Relaxed structures: Y2Ag2Se3S

Hydrostatic pressure was applied to Y2Ag2Se3S. The atoms and the lattice relaxed at each pressure.

Y2Ag2Se3S (Cm), relaxed in r2SCAN (our DFT code):
{"group": "Cm", "cell": {"a": 15.255, "b": 4.164, "c": 7.14, "beta": 116.25}, "sites": [["Ag", "2a", 0.0495, 0, 0.2252], ["Ag", "2a", 0.4617, 0.5, 0.762], ["S", "2a", 0.1439, 0, 0.9857], ["Se", "2a", 0.1299, 0.5, 0.48], ["Se", "2a", 0.3598, 0.5, 0.0249], ["Se", "2a", 0.3631, 0, 0.5226], ["Y", "2a", 0.2436, 0.5, 0.2475], ["Y", "2a", 0.2485, 0, 0.752]]}

Y2Ag2Se3S (Cm), relaxed in mBEEF (VASP):
{"group": "Cm", "cell": {"a": 15.562, "b": 4.184, "c": 7.208, "beta": 117.42}, "sites": [["Ag", "2a", 0.0447, 0, 0.2198], ["Ag", "2a", 0.4664, 0.5, 0.7545], ["S", "2a", 0.1455, 0, 0.988], ["Se", "2a", 0.1324, 0.5, 0.4722], ["Se", "2a", 0.3575, 0.5, 0.0274], ["Se", "2a", 0.3613, 0, 0.5343], ["Y", "2a", 0.2453, 0.5, 0.2497], ["Y", "2a", 0.2469, 0, 0.7541]]}

Y2Ag2Se3S (Cm), relaxed in optB88-vdW (CP2K):
{"group": "Cm", "cell": {"a": 15.265, "b": 4.163, "c": 7.103, "beta": 114.99}, "sites": [["Ag", "2a", 0.0485, 0, 0.2315], ["Ag", "2a", 0.4636, 0.5, 0.7562], ["S", "2a", 0.1448, 0, 0.9856], ["Se", "2a", 0.1302, 0.5, 0.4927], ["Se", "2a", 0.3594, 0.5, 0.0253], ["Se", "2a", 0.362, 0, 0.5103], ["Y", "2a", 0.2395, 0.5, 0.2454], ["Y", "2a", 0.2521, 0, 0.7531]]}

Y2Ag2Se3S (Cm), at 2 GPa, relaxed in r2SCAN (our DFT code):
{"group": "Cm", "cell": {"a": 14.903, "b": 4.124, "c": 7.029, "beta": 115.34}, "sites": [["Ag", "2a", 0.0522, 0, 0.2344], ["Ag", "2a", 0.459, 0.5, 0.7569], ["S", "2a", 0.142, 0, 0.9832], ["Se", "2a", 0.1276, 0.5, 0.4888], ["Se", "2a", 0.3619, 0.5, 0.0259], ["Se", "2a", 0.3652, 0, 0.5129], ["Y", "2a", 0.2411, 0.5, 0.2457], ["Y", "2a", 0.251, 0, 0.7521]]}

Y2Ag2Se3S (Cm), at 2 GPa, relaxed in PBEsol (our DFT code):
{"group": "Cm", "cell": {"a": 14.63, "b": 4.092, "c": 6.888, "beta": 116.1}, "sites": [["Ag", "2a", 0.0508, 0, 0.2414], ["Ag", "2a", 0.4394, 0.5, 0.7619], ["S", "2a", 0.362, 0.5, 0.0301], ["Se", "2a", 0.1317, 0.5, 0.4938], ["Se", "2a", 0.1341, 0, 0.9609], ["Se", "2a", 0.3747, 0, 0.5066], ["Y", "2a", 0.2439, 0.5, 0.2471], ["Y", "2a", 0.2635, 0, 0.7583]]}

Y2Ag2Se3S (Cm), at 2 GPa, relaxed in mBEEF (VASP):
{"group": "Cm", "cell": {"a": 15.082, "b": 4.145, "c": 7.088, "beta": 116.14}, "sites": [["Ag", "2a", 0.0494, 0, 0.2315], ["Ag", "2a", 0.4605, 0.5, 0.7581], ["S", "2a", 0.1435, 0, 0.9851], ["Se", "2a", 0.1296, 0.5, 0.481], ["Se", "2a", 0.3605, 0.5, 0.0248], ["Se", "2a", 0.3641, 0, 0.5209], ["Y", "2a", 0.2429, 0.5, 0.2467], ["Y", "2a", 0.2496, 0, 0.752]]}

Y2Ag2Se3S (Cm), at 2 GPa, relaxed in optB88-vdW (CP2K):
{"group": "Cm", "cell": {"a": 14.869, "b": 4.122, "c": 6.994, "beta": 113.88}, "sites": [["Ag", "2a", 0.0513, 0, 0.2433], ["Ag", "2a", 0.4607, 0.5, 0.7491], ["S", "2a", 0.1423, 0, 0.9833], ["Se", "2a", 0.1281, 0.5, 0.5033], ["Se", "2a", 0.362, 0.5, 0.0258], ["Se", "2a", 0.364, 0, 0.4987], ["Y", "2a", 0.2368, 0.5, 0.2433], ["Y", "2a", 0.2549, 0, 0.7532]]}

Y2Ag2Se3S (Cm), at 4 GPa, relaxed in r2SCAN (our DFT code):
{"group": "Cm", "cell": {"a": 14.091, "b": 4.111, "c": 6.899, "beta": 111.09}, "sites": [["Ag", "2a", 0.0461, 0, 0.2881], ["Ag", "2a", 0.4672, 0.5, 0.7031], ["S", "2a", 0.1349, 0, 0.9958], ["Se", "2a", 0.1286, 0.5, 0.5168], ["Se", "2a", 0.3636, 0, 0.4876], ["Se", "2a", 0.3681, 0.5, 0.01], ["Y", "2a", 0.2374, 0.5, 0.2391], ["Y", "2a", 0.254, 0, 0.7595]]}

Y2Ag2Se3S (Cm), at 4 GPa, relaxed in PBEsol (our DFT code):
{"group": "Cm", "cell": {"a": 14.406, "b": 4.059, "c": 6.792, "beta": 115.5}, "sites": [["Ag", "2a", 0.0618, 0, 0.2446], ["Ag", "2a", 0.448, 0.5, 0.7531], ["S", "2a", 0.1367, 0, 0.9682], ["Se", "2a", 0.1236, 0.5, 0.5005], ["Se", "2a", 0.3671, 0.5, 0.0405], ["Se", "2a", 0.37, 0, 0.4991], ["Y", "2a", 0.235, 0.5, 0.2411], ["Y", "2a", 0.2578, 0, 0.753]]}

Y2Ag2Se3S (Cm), at 4 GPa, relaxed in mBEEF (VASP):
{"group": "Cm", "cell": {"a": 14.757, "b": 4.109, "c": 6.983, "beta": 115.3}, "sites": [["Ag", "2a", 0.0521, 0, 0.242], ["Ag", "2a", 0.4577, 0.5, 0.754], ["S", "2a", 0.1414, 0, 0.9823], ["Se", "2a", 0.1277, 0.5, 0.4889], ["Se", "2a", 0.3627, 0.5, 0.0254], ["Se", "2a", 0.3658, 0, 0.5114], ["Y", "2a", 0.2404, 0.5, 0.2439], ["Y", "2a", 0.2521, 0, 0.752]]}

Y2Ag2Se3S (Cm), at 4 GPa, relaxed in optB88-vdW (CP2K):
{"group": "Cm", "cell": {"a": 13.999, "b": 4.106, "c": 6.873, "beta": 108.88}, "sites": [["Ag", "2a", 0.0292, 0, 0.3065], ["Ag", "2a", 0.4584, 0.5, 0.6991], ["S", "2a", 0.3657, 0.5, 0.0011], ["Se", "2a", 0.1301, 0, 0.9943], ["Se", "2a", 0.1385, 0.5, 0.528], ["Se", "2a", 0.3694, 0, 0.4679], ["Y", "2a", 0.242, 0.5, 0.2385], ["Y", "2a", 0.2667, 0, 0.7646]]}

Y2Ag2Se3S (Cm), at 6 GPa, relaxed in r2SCAN (our DFT code):
{"group": "Cm", "cell": {"a": 13.835, "b": 4.078, "c": 6.822, "beta": 109.97}, "sites": [["Ag", "2a", 0.0451, 0, 0.2977], ["Ag", "2a", 0.4673, 0.5, 0.6962], ["S", "2a", 0.1328, 0, 0.9963], ["Se", "2a", 0.1287, 0.5, 0.525], ["Se", "2a", 0.3638, 0, 0.4787], ["Se", "2a", 0.3707, 0.5, 0.0086], ["Y", "2a", 0.2353, 0.5, 0.237], ["Y", "2a", 0.2563, 0, 0.7605]]}

Y2Ag2Se3S (Cm), at 6 GPa, relaxed in PBEsol (our DFT code):
{"group": "Cm", "cell": {"a": 14.176, "b": 4.033, "c": 6.708, "beta": 114.74}, "sites": [["Ag", "2a", 0.053, 0, 0.255], ["Ag", "2a", 0.4372, 0.5, 0.7467], ["S", "2a", 0.3648, 0.5, 0.032], ["Se", "2a", 0.1289, 0.5, 0.5087], ["Se", "2a", 0.1316, 0, 0.9599], ["Se", "2a", 0.3775, 0, 0.4915], ["Y", "2a", 0.2407, 0.5, 0.2468], ["Y", "2a", 0.2664, 0, 0.7594]]}

Y2Ag2Se3S (Cm), at 6 GPa, relaxed in mBEEF (VASP):
{"group": "Cm", "cell": {"a": 14.429, "b": 4.08, "c": 6.893, "beta": 114.19}, "sites": [["Ag", "2a", 0.0542, 0, 0.2552], ["Ag", "2a", 0.456, 0.5, 0.7411], ["S", "2a", 0.139, 0, 0.9822], ["Se", "2a", 0.1265, 0.5, 0.4991], ["Se", "2a", 0.3652, 0.5, 0.0251], ["Se", "2a", 0.3668, 0, 0.5014], ["Y", "2a", 0.2381, 0.5, 0.2423], ["Y", "2a", 0.2544, 0, 0.7535]]}

Y2Ag2Se3S (Cm), at 6 GPa, relaxed in optB88-vdW (CP2K):
{"group": "Cm", "cell": {"a": 13.794, "b": 4.065, "c": 6.81, "beta": 108.0}, "sites": [["Ag", "2a", 0.0306, 0, 0.3079], ["Ag", "2a", 0.4579, 0.5, 0.6954], ["S", "2a", 0.3672, 0.5, 0.002], ["Se", "2a", 0.1281, 0, 0.9938], ["Se", "2a", 0.138, 0.5, 0.5356], ["Se", "2a", 0.3697, 0, 0.4612], ["Y", "2a", 0.2398, 0.5, 0.2385], ["Y", "2a", 0.2688, 0, 0.7656]]}

Y2Ag2Se3S (Cm), at 8 GPa, relaxed in r2SCAN (our DFT code):
{"group": "Cm", "cell": {"a": 13.657, "b": 4.046, "c": 6.758, "beta": 109.23}, "sites": [["Ag", "2a", 0.0452, 0, 0.3024], ["Ag", "2a", 0.4663, 0.5, 0.6938], ["S", "2a", 0.1314, 0, 0.9955], ["Se", "2a", 0.1286, 0.5, 0.531], ["Se", "2a", 0.3642, 0, 0.4719], ["Se", "2a", 0.3725, 0.5, 0.0088], ["Y", "2a", 0.2336, 0.5, 0.2357], ["Y", "2a", 0.2583, 0, 0.7608]]}

Y2Ag2Se3S (Cm), at 8 GPa, relaxed in PBEsol (our DFT code):
{"group": "Cm", "cell": {"a": 13.554, "b": 4.032, "c": 6.616, "beta": 111.03}, "sites": [["Ag", "2a", 0.0604, 0, 0.2943], ["Ag", "2a", 0.4497, 0.5, 0.7051], ["S", "2a", 0.1292, 0, 0.9796], ["Se", "2a", 0.1258, 0.5, 0.5348], ["Se", "2a", 0.368, 0, 0.4663], ["Se", "2a", 0.3744, 0.5, 0.0262], ["Y", "2a", 0.2296, 0.5, 0.235], ["Y", "2a", 0.2629, 0, 0.7587]]}

Y2Ag2Se3S (Cm), at 8 GPa, relaxed in mBEEF (VASP):
{"group": "Cm", "cell": {"a": 13.965, "b": 4.066, "c": 6.803, "beta": 112.09}, "sites": [["Ag", "2a", 0.0438, 0, 0.284], ["Ag", "2a", 0.4469, 0.5, 0.7167], ["S", "2a", 0.3654, 0.5, 0.0141], ["Se", "2a", 0.1304, 0, 0.9805], ["Se", "2a", 0.1338, 0.5, 0.5147], ["Se", "2a", 0.3722, 0, 0.4846], ["Y", "2a", 0.2425, 0.5, 0.2428], ["Y", "2a", 0.265, 0, 0.7626]]}

Y2Ag2Se3S (Cm), at 8 GPa, relaxed in optB88-vdW (CP2K):
{"group": "Cm", "cell": {"a": 13.624, "b": 4.026, "c": 6.757, "beta": 107.32}, "sites": [["Ag", "2a", 0.0427, 0, 0.307], ["Ag", "2a", 0.468, 0.5, 0.6913], ["S", "2a", 0.1316, 0, 0.997], ["Se", "2a", 0.13, 0.5, 0.5443], ["Se", "2a", 0.3626, 0, 0.4583], ["Se", "2a", 0.3735, 0.5, 0.007], ["Y", "2a", 0.2295, 0.5, 0.2337], ["Y", "2a", 0.2622, 0, 0.7613]]}
